Relaxed structures: TiHfCN

A uniaxial stress strained TiHfCN along [001]. Positive strain is tensile. Indices refer to the conventional cell of the ordered crystal (P4/mmm). The atoms and the rest of the lattice relaxed, so that the only stress is the imposed one.

TiHfCN (P4/mmm), -1.6% uniaxial strain along [001], relaxed in PBEsol (our DFT code):
{"group": "P4/mmm", "cell": {"a": 3.161, "c": 4.3}, "sites": [["C", "1b", 0, 0, 0.5], ["Hf", "1d", 0.5, 0.5, 0.5], ["N", "1c", 0.5, 0.5, 0], ["Ti", "1a", 0, 0, 0]]}

TiHfCN (P4/mmm), -1.6% uniaxial strain along [001], relaxed in PBE (Quantum ESPRESSO):
{"group": "P4/mmm", "cell": {"a": 3.196, "c": 4.336}, "sites": [["C", "1b", 0, 0, 0.5], ["Hf", "1d", 0.5, 0.5, 0.5], ["N", "1c", 0.5, 0.5, 0], ["Ti", "1a", 0, 0, 0]]}

TiHfCN (P4/mmm), -1.6% uniaxial strain along [001], relaxed in r2SCAN (our DFT code):
{"group": "P4/mmm", "cell": {"a": 3.185, "c": 4.323}, "sites": [["C", "1b", 0, 0, 0.5], ["Hf", "1d", 0.5, 0.5, 0.5], ["N", "1c", 0.5, 0.5, 0], ["Ti", "1a", 0, 0, 0]]}

TiHfCN (P4/mmm), -0.8% uniaxial strain along [001], relaxed in PBEsol (our DFT code):
{"group": "P4/mmm", "cell": {"a": 3.156, "c": 4.335}, "sites": [["C", "1b", 0, 0, 0.5], ["Hf", "1d", 0.5, 0.5, 0.5], ["N", "1c", 0.5, 0.5, 0], ["Ti", "1a", 0, 0, 0]]}

TiHfCN (P4/mmm), -0.8% uniaxial strain along [001], relaxed in PBE (Quantum ESPRESSO):
{"group": "P4/mmm", "cell": {"a": 3.191, "c": 4.371}, "sites": [["C", "1b", 0, 0, 0.5], ["Hf", "1d", 0.5, 0.5, 0.5], ["N", "1c", 0.5, 0.5, 0], ["Ti", "1a", 0, 0, 0]]}

TiHfCN (P4/mmm), -0.8% uniaxial strain along [001], relaxed in r2SCAN (our DFT code):
{"group": "P4/mmm", "cell": {"a": 3.18, "c": 4.358}, "sites": [["C", "1b", 0, 0, 0.5], ["Hf", "1d", 0.5, 0.5, 0.5], ["N", "1c", 0.5, 0.5, 0], ["Ti", "1a", 0, 0, 0]]}

TiHfCN (P4/mmm), +0.8% uniaxial strain along [001], relaxed in PBEsol (our DFT code):
{"group": "P4/mmm", "cell": {"a": 3.148, "c": 4.405}, "sites": [["C", "1b", 0, 0, 0.5], ["Hf", "1d", 0.5, 0.5, 0.5], ["N", "1c", 0.5, 0.5, 0], ["Ti", "1a", 0, 0, 0]]}

TiHfCN (P4/mmm), +0.8% uniaxial strain along [001], relaxed in PBE (Quantum ESPRESSO):
{"group": "P4/mmm", "cell": {"a": 3.182, "c": 4.442}, "sites": [["C", "1b", 0, 0, 0.5], ["Hf", "1d", 0.5, 0.5, 0.5], ["N", "1c", 0.5, 0.5, 0], ["Ti", "1a", 0, 0, 0]]}

TiHfCN (P4/mmm), +0.8% uniaxial strain along [001], relaxed in r2SCAN (our DFT code):
{"group": "P4/mmm", "cell": {"a": 3.171, "c": 4.429}, "sites": [["C", "1b", 0, 0, 0.5], ["Hf", "1d", 0.5, 0.5, 0.5], ["N", "1c", 0.5, 0.5, 0], ["Ti", "1a", 0, 0, 0]]}

TiHfCN (P4/mmm), +1.6% uniaxial strain along [001], relaxed in PBEsol (our DFT code):
{"group": "P4/mmm", "cell": {"a": 3.143, "c": 4.44}, "sites": [["C", "1b", 0, 0, 0.5], ["Hf", "1d", 0.5, 0.5, 0.5], ["N", "1c", 0.5, 0.5, 0], ["Ti", "1a", 0, 0, 0]]}

TiHfCN (P4/mmm), +1.6% uniaxial strain along [001], relaxed in PBE (Quantum ESPRESSO):
{"group": "P4/mmm", "cell": {"a": 3.178, "c": 4.477}, "sites": [["C", "1b", 0, 0, 0.5], ["Hf", "1d", 0.5, 0.5, 0.5], ["N", "1c", 0.5, 0.5, 0], ["Ti", "1a", 0, 0, 0]]}

TiHfCN (P4/mmm), +1.6% uniaxial strain along [001], relaxed in r2SCAN (our DFT code):
{"group": "P4/mmm", "cell": {"a": 3.166, "c": 4.464}, "sites": [["C", "1b", 0, 0, 0.5], ["Hf", "1d", 0.5, 0.5, 0.5], ["N", "1c", 0.5, 0.5, 0], ["Ti", "1a", 0, 0, 0]]}

TiHfCN (P4/mmm), +1.6% uniaxial strain along [001], other dimensions held, relaxed in PBEsol (our DFT code):
{"group": "P4/mmm", "cell": {"a": 3.152, "c": 4.44}, "sites": [["C", "1b", 0, 0, 0.5], ["Hf", "1d", 0.5, 0.5, 0.5], ["N", "1c", 0.5, 0.5, 0], ["Ti", "1a", 0, 0, 0]]}

TiHfCN (P4/mmm), +1.6% uniaxial strain along [001], other dimensions held, relaxed in PBE (Quantum ESPRESSO):
{"group": "P4/mmm", "cell": {"a": 3.187, "c": 4.477}, "sites": [["C", "1b", 0, 0, 0.5], ["Hf", "1d", 0.5, 0.5, 0.5], ["N", "1c", 0.5, 0.5, 0], ["Ti", "1a", 0, 0, 0]]}

TiHfCN (P4/mmm), +1.6% uniaxial strain along [001], other dimensions held, relaxed in r2SCAN (our DFT code):
{"group": "P4/mmm", "cell": {"a": 3.175, "c": 4.464}, "sites": [["C", "1b", 0, 0, 0.5], ["Hf", "1d", 0.5, 0.5, 0.5], ["N", "1c", 0.5, 0.5, 0], ["Ti", "1a", 0, 0, 0]]}
